Relaxed structures: YSc2N3

In YSc2N3, every Y atom was replaced by Ga or In. Each began in the structure of YSc2N3, and the atoms and the lattice relaxed within its symmetry.

YSc2N3 (P-3m1), relaxed in PBE (VASP):
{"group": "P-3m1", "cell": {"a": 3.29, "c": 8.053}, "sites": [["N", "1b", 0, 0, 0.5], ["N", "2d", "1/3", "2/3", 0.1797], ["Sc", "2d", "1/3", "2/3", 0.6598], ["Y", "1a", 0, 0, 0]]}

InSc2N3 (P-3m1), held on the lattice of YSc2N3, relaxed in PBE (VASP):
{"group": "P-3m1", "cell": {"a": 3.29, "c": 8.053}, "sites": [["In", "1a", 0, 0, 0], ["N", "1b", 0, 0, 0.5], ["N", "2d", "1/3", "2/3", 0.1767], ["Sc", "2d", "1/3", "2/3", 0.6651]]}
